Relaxed structures: BaAg10Zn2

One point defect at a time was put into BaAg10Zn2: Zn-on-Ag antisite (site 1 of 6); Ag vacancy (site 5 of 6); Ag vacancy (site 6 of 6). The perfect cell has 26 atoms. Its lattice was held, and the atoms relaxed.

BaAg10Zn2 (P-1), relaxed in r2SCAN+D4:
{"group": "P-1", "cell": {"a": 5.376, "b": 7.025, "c": 7.495, "alpha": 82.29, "beta": 69.28, "gamma": 67.89}, "sites": [["Ag", "1c", 0, 0.5, 0], ["Ag", "1e", 0.5, 0.5, 0], ["Ag", "2i", 0.0023, 0.3504, 0.6441], ["Ag", "2i", 0.2693, 0.2233, 0.2416], ["Ag", "2i", 0.3492, 0.6495, 0.644], ["Ag", "2i", 0.4914, 0.7767, 0.2415], ["Ba", "1a", 0, 0, 0], ["Zn", "1b", 0, 0, 0.5], ["Zn", "1f", 0.5, 0, 0.5]]}

A neutral Zn-on-Ag antisite (site 1 of 6) in BaAg10Zn2 (P-1), 26-atom cell, relaxed in r2SCAN:
26
Lattice="2.7237 6.5546 -0.0125 2.7203 0.0148 -7.0548 -8.0776 6.5156 0.0187" pbc="T T T"
Ag -1.234 9.775 -7.045
Ag -2.602 5.05 -5.382
Ag 2.698 8.042 -5.401
Ag 2.751 5.091 -5.343
Ag -2.665 8.013 -5.325
Ag 2.686 2.304 -4.553
Ag 0.064 4.26 -4.544
Ag 0.039 8.831 -4.534
Ag -2.598 10.792 -4.533
Zn 1.36 0.007 -3.527
Zn -4.024 6.509 -3.534
Zn -1.317 6.542 -3.524
Zn 1.39 6.576 -3.515
Ag -0.036 2.293 -2.516
Ag -2.673 4.254 -2.515
Ag -2.698 8.825 -2.505
Ag -5.319 10.781 -2.496
Ag 0.032 5.072 -1.723
Ag -5.385 7.994 -1.706
Ag -0.032 8.035 -1.666
Ag -5.332 5.043 -1.647
Ba 0 0 0
Zn -4.039 3.258 0.009
Ag -1.4 3.31 -0.003
Ag 1.362 3.277 -0.006
Ba -2.677 6.535 0.003

A neutral Zn-on-Ag antisite (site 1 of 6) in BaAg10Zn2 (P-1), 26-atom cell, relaxed in PBEsol:
26
Lattice="2.6991 6.4803 -0.0117 2.6988 0.0127 -6.9236 -8.0136 6.4454 0.0202" pbc="T T T"
Ag -1.228 9.666 -6.913
Ag -2.585 5.004 -5.296
Ag 2.726 5.042 -5.261
Ag 2.677 7.944 -5.311
Ag -2.644 7.911 -5.246
Ag 2.667 2.278 -4.472
Ag 0.06 4.212 -4.459
Ag 0.04 8.734 -4.452
Ag -2.583 10.669 -4.453
Zn 1.349 0.006 -3.462
Zn -3.991 6.439 -3.464
Zn -1.308 6.469 -3.458
Zn 1.376 6.499 -3.451
Ag -0.033 2.27 -2.462
Ag -2.655 4.204 -2.464
Ag -2.676 8.727 -2.457
Ag -5.283 10.66 -2.443
Ag 0.028 5.027 -1.669
Ag -5.342 7.897 -1.654
Ag -5.293 4.995 -1.604
Ag -0.03 7.935 -1.619
Ba 0 0 0
Zn -4.007 3.223 0.01
Ag 1.35 3.24 -0.006
Ag -1.387 3.273 -0.002
Ba -2.657 6.463 0.004

A neutral Zn-on-Ag antisite (site 1 of 6) in BaAg10Zn2 (P-1), 26-atom cell, relaxed in r2SCAN+D4:
26
Lattice="2.7104 6.518 -0.011 2.7063 0.0135 -7.0176 -8.0424 6.4808 0.0172" pbc="T T T"
Ag -1.232 9.72 -7.008
Ag -2.594 5.029 -5.365
Ag 2.684 7.991 -5.382
Ag 2.735 5.069 -5.324
Ag -2.655 7.961 -5.308
Ag 2.672 2.29 -4.528
Ag 0.058 4.236 -4.519
Ag 0.039 8.783 -4.51
Ag -2.592 10.733 -4.509
Zn 1.353 0.007 -3.509
Zn -4.007 6.473 -3.515
Zn -1.313 6.506 -3.506
Zn 1.381 6.539 -3.496
Ag -0.034 2.28 -2.502
Ag -2.665 4.229 -2.501
Ag -2.684 8.776 -2.492
Ag -5.298 10.722 -2.484
Ag 0.03 5.051 -1.703
Ag -5.36 7.944 -1.688
Ag -5.309 5.021 -1.63
Ag -0.032 7.983 -1.646
Ba 0 0 0
Zn -4.021 3.24 0.009
Ag -1.394 3.292 -0.003
Ag 1.355 3.259 -0.006
Ba -2.666 6.499 0.003

A neutral Ag vacancy (site 5 of 6) in BaAg10Zn2 (P-1), 26-atom cell, relaxed in r2SCAN:
25
Lattice="2.7237 6.5546 -0.0125 2.7203 0.0148 -7.0548 -8.0776 6.5156 0.0187" pbc="T T T"
Ba 2.72 0.028 -7.047
Ba 0.046 6.609 -7
Ag -3.993 9.812 -7.021
Ag -2.647 5.049 -5.353
Ag 2.735 5.119 -5.354
Ag -2.647 8.028 -5.301
Ag 2.736 8.056 -5.316
Ag 0.055 4.27 -4.553
Ag -5.356 8.839 -4.521
Ag -2.63 10.805 -4.537
Zn -6.714 6.536 -3.496
Zn -4.022 6.514 -3.523
Zn -1.358 6.491 -3.488
Zn 1.413 6.535 -3.489
Ag -2.69 4.138 -2.621
Ag -0.014 2.303 -2.503
Ag 2.732 4.258 -2.513
Ag -2.676 8.823 -2.51
Ag 0.015 8.001 -1.782
Ag -5.365 5.063 -1.697
Ag 0.007 5.063 -1.71
Ag -5.37 7.991 -1.687
Ag -4.023 3.271 -0.025
Ag -1.344 3.262 -0.011
Ag -4.017 9.822 0.005

A neutral Ag vacancy (site 5 of 6) in BaAg10Zn2 (P-1), 26-atom cell, relaxed in PBEsol:
25
Lattice="2.6991 6.4803 -0.0117 2.6988 0.0127 -6.9236 -8.0136 6.4454 0.0202" pbc="T T T"
Ba 2.698 0.024 -6.917
Ba 0.044 6.528 -6.874
Ag -3.963 9.706 -6.891
Ag -1.287 9.725 -6.911
Ag -2.626 5.015 -5.274
Ag 2.71 5.067 -5.27
Ag -2.631 7.93 -5.222
Ag 2.717 7.954 -5.24
Ag 0.054 4.222 -4.47
Ag -2.615 10.683 -4.452
Ag -5.313 8.741 -4.439
Zn -3.991 6.444 -3.456
Zn -1.351 6.424 -3.419
Zn -6.659 6.467 -3.43
Zn 1.399 6.469 -3.421
Ag -2.672 4.075 -2.584
Ag -0.008 2.277 -2.455
Ag 2.708 4.208 -2.463
Ag -2.661 8.727 -2.455
Ag 0.005 5.013 -1.668
Ag 0.013 7.898 -1.709
Ag -5.322 5.014 -1.648
Ag -5.327 7.895 -1.633
Ag -3.992 3.236 -0.018
Ag -1.334 3.229 -0.012

A neutral Ag vacancy (site 5 of 6) in BaAg10Zn2 (P-1), 26-atom cell, relaxed in r2SCAN+D4:
25
Lattice="2.7104 6.518 -0.011 2.7063 0.0135 -7.0176 -8.0424 6.4808 0.0172" pbc="T T T"
Ba 2.703 0.026 -7.01
Ba 0.044 6.57 -6.965
Ag -3.978 9.759 -6.985
Ag -1.292 9.78 -7.008
Ag -2.638 5.03 -5.336
Ag 2.719 5.094 -5.333
Ag -2.633 7.979 -5.282
Ag 2.717 8.007 -5.294
Ag 0.05 4.247 -4.527
Ag -5.334 8.788 -4.497
Ag -2.621 10.747 -4.51
Zn -6.686 6.503 -3.478
Zn -4.006 6.48 -3.505
Zn -1.351 6.459 -3.472
Zn 1.402 6.503 -3.471
Ag -2.678 4.105 -2.623
Ag -0.014 2.289 -2.49
Ag 2.719 4.234 -2.499
Ag -2.667 8.773 -2.498
Ag 0.014 7.952 -1.759
Ag -5.341 5.04 -1.68
Ag 0.005 5.039 -1.693
Ag -5.346 7.941 -1.667
Ag -1.339 3.244 -0.01
Ag -4.007 3.252 -0.022

A neutral Ag vacancy (site 6 of 6) in BaAg10Zn2 (P-1), 26-atom cell, relaxed in r2SCAN:
25
Lattice="2.7237 6.5546 -0.0125 2.7203 0.0148 -7.0548 -8.0776 6.5156 0.0187" pbc="T T T"
Ag 1.379 3.267 -7.027
Ba -2.625 12.978 -6.953
Ag -2.642 8.014 -5.373
Ag 2.739 8.006 -5.35
Ag -2.658 5.038 -5.284
Ag 2.733 5.069 -5.327
Ag 0.041 8.831 -4.553
Ag 0.048 4.235 -4.52
Ag -5.35 8.8 -4.531
Zn 1.306 0.036 -3.473
Zn 1.363 6.534 -3.524
Zn -3.96 6.595 -3.476
Zn -1.302 6.553 -3.534
Ag -2.639 8.959 -2.657
Ag -0.053 2.285 -2.485
Ag -2.681 4.244 -2.494
Ag 2.733 4.264 -2.523
Ag -5.368 5.078 -1.777
Ag 0.019 5.079 -1.689
Ag -5.381 8.008 -1.711
Ag 0.018 8.012 -1.702
Ag -4.04 3.291 0.002
Ba -2.684 6.562 -0.024
Ag -6.729 9.749 0.008
Ag -4 9.795 -0.04

A neutral Ag vacancy (site 6 of 6) in BaAg10Zn2 (P-1), 26-atom cell, relaxed in PBEsol:
25
Lattice="2.6991 6.4803 -0.0117 2.6988 0.0127 -6.9236 -8.0136 6.4454 0.0202" pbc="T T T"
Ag 1.368 3.228 -6.897
Ag -3.978 9.66 -6.907
Ba -2.613 12.835 -6.82
Ag -2.622 7.904 -5.294
Ag 2.716 7.906 -5.265
Ag -2.635 4.994 -5.212
Ag 2.705 5.018 -5.243
Ag 0.041 8.734 -4.473
Ag 0.043 4.186 -4.44
Ag -5.309 8.702 -4.442
Zn -1.291 6.477 -3.472
Zn 1.352 6.459 -3.457
Zn -3.932 6.516 -3.409
Zn 3.994 6.507 -3.414
Ag -2.621 8.877 -2.619
Ag 2.702 4.211 -2.467
Ag -0.047 2.26 -2.436
Ag -2.66 4.2 -2.448
Ag -5.327 5.035 -1.701
Ag -5.336 7.91 -1.656
Ag 0.016 7.919 -1.664
Ag 0.015 5.029 -1.639
Ag -4.006 3.248 0.001
Ba -2.657 6.494 -0.029
Ag -3.971 9.687 -0.033

A neutral Ag vacancy (site 6 of 6) in BaAg10Zn2 (P-1), 26-atom cell, relaxed in r2SCAN+D4:
25
Lattice="2.7104 6.518 -0.011 2.7063 0.0135 -7.0176 -8.0424 6.4808 0.0172" pbc="T T T"
Ag 1.371 3.249 -6.991
Ba -2.618 12.905 -6.916
Ag -2.634 7.965 -5.351
Ag -2.654 5.015 -5.265
Ag 2.724 5.043 -5.305
Ag 2.724 7.954 -5.331
Ag 0.045 4.213 -4.496
Ag -5.331 8.75 -4.506
Ag 0.038 8.781 -4.527
Zn -1.299 6.517 -3.516
Zn 1.358 6.496 -3.504
Zn 4.015 6.547 -3.469
Zn -3.95 6.552 -3.462
Ag -2.629 8.92 -2.654
Ag -0.049 2.27 -2.474
Ag -2.671 4.223 -2.483
Ag 2.72 4.24 -2.51
Ag -5.346 5.055 -1.754
Ag 0.017 5.055 -1.671
Ag -5.356 7.96 -1.694
Ag 0.017 7.964 -1.685
Ag -4.022 3.273 0.002
Ba -2.672 6.529 -0.025
Ag -6.699 9.698 0.011
Ag -3.985 9.743 -0.034
